Relaxed structures: PtPdSi

One point defect at a time was put into PtPdSi: Pd-on-Si antisite; Pd vacancy; Pt-on-Pd antisite. The perfect cell has 24 atoms. Its lattice was held, and the atoms relaxed.

A neutral Pd-on-Si antisite in PtPdSi (P4/nmm), 24-atom cell, relaxed in r2SCAN:
{"group": "I4mm", "cell": {"a": 7.629, "c": 12.412}, "sites": [["Pd", "2a", 0, 0, 0.1612], ["Pd", "2a", 0, 0, 0.3626], ["Pd", "2a", 0, 0, 0.6894], ["Pd", "4b", 0, 0.5, 0.1953], ["Pd", "8c", 0.2405, 0.2405, 0.8084], ["Pt", "8d", 0, 0.2509, 0.9927], ["Pt", "8d", 0, 0.2524, 0.515], ["Si", "2a", 0, 0, 0.8708], ["Si", "4b", 0, 0.5, 0.3788], ["Si", "8c", 0.242, 0.242, 0.1259]]}

A neutral Pd-on-Si antisite in PtPdSi (P4/nmm), 24-atom cell, relaxed in PBEsol:
{"group": "I4mm", "cell": {"a": 7.564, "c": 12.394}, "sites": [["Pd", "2a", 0, 0, 0.1617], ["Pd", "2a", 0, 0, 0.3623], ["Pd", "2a", 0, 0, 0.6879], ["Pd", "4b", 0, 0.5, 0.1923], ["Pd", "8c", 0.2404, 0.2404, 0.8105], ["Pt", "8d", 0, 0.2511, 0.993], ["Pt", "8d", 0, 0.252, 0.514], ["Si", "2a", 0, 0, 0.8696], ["Si", "4b", 0, 0.5, 0.3763], ["Si", "8c", 0.2423, 0.2423, 0.1278]]}

A neutral Pd vacancy in PtPdSi (P4/nmm), 24-atom cell, relaxed in r2SCAN (doubtful: the result may have an error that comes from the set-up or the analysis):
{"group": "I4mm", "cell": {"a": 7.629, "c": 12.412}, "sites": [["Pd", "2a", 0, 0, 0.6914], ["Pd", "4b", 0, 0.5, 0.1914], ["Pd", "8c", 0.2468, 0.2468, 0.3109], ["Pt", "8d", 0, 0.2494, 0.4977], ["Pt", "8d", 0, 0.2496, 0.0027], ["Si", "2a", 0, 0, 0.3638], ["Si", "2a", 0, 0, 0.8779], ["Si", "4b", 0, 0.5, 0.3752], ["Si", "8c", 0.2473, 0.2473, 0.6251]]}

A neutral Pd vacancy in PtPdSi (P4/nmm), 24-atom cell, relaxed in PBEsol (doubtful: the result may have an error that comes from the set-up or the analysis):
{"group": "I4mm", "cell": {"a": 7.564, "c": 12.394}, "sites": [["Pd", "2a", 0, 0, 0.6882], ["Pd", "4b", 0, 0.5, 0.1893], ["Pd", "8c", 0.2484, 0.2484, 0.8132], ["Pt", "8d", 0, 0.2493, 0.4965], ["Pt", "8d", 0, 0.2497, 0.0037], ["Si", "2a", 0, 0, 0.3605], ["Si", "2a", 0, 0, 0.876], ["Si", "4b", 0, 0.5, 0.3734], ["Si", "8c", 0.2465, 0.2465, 0.627]]}

A neutral Pt-on-Pd antisite in PtPdSi (P4/nmm), 24-atom cell, relaxed in r2SCAN (doubtful: the result may have an error that comes from the set-up or the analysis):
{"group": "I4mm", "cell": {"a": 7.629, "c": 12.412}, "sites": [["Pd", "2a", 0, 0, 0.6893], ["Pd", "4b", 0, 0.5, 0.19], ["Pd", "8c", 0.2461, 0.2461, 0.8093], ["Pt", "2a", 0, 0, 0.1932], ["Pt", "8d", 0, 0.25, 0.9988], ["Pt", "8d", 0, 0.25, 0.501], ["Si", "2a", 0, 0, 0.3765], ["Si", "2a", 0, 0, 0.8728], ["Si", "4b", 0, 0.5, 0.3747], ["Si", "8c", 0.2467, 0.2467, 0.1256]]}

A neutral Pt-on-Pd antisite in PtPdSi (P4/nmm), 24-atom cell, relaxed in PBEsol (doubtful: the result may have an error that comes from the set-up or the analysis):
{"group": "I4mm", "cell": {"a": 7.564, "c": 12.394}, "sites": [["Pd", "2a", 0, 0, 0.6874], ["Pd", "4b", 0, 0.5, 0.1878], ["Pd", "8c", 0.2464, 0.2464, 0.8115], ["Pt", "2a", 0, 0, 0.1909], ["Pt", "8d", 0, 0.25, 0.5008], ["Pt", "8d", 0, 0.2501, 0.9989], ["Si", "2a", 0, 0, 0.3747], ["Si", "2a", 0, 0, 0.8714], ["Si", "4b", 0, 0.5, 0.3727], ["Si", "8c", 0.2472, 0.2472, 0.1274]]}
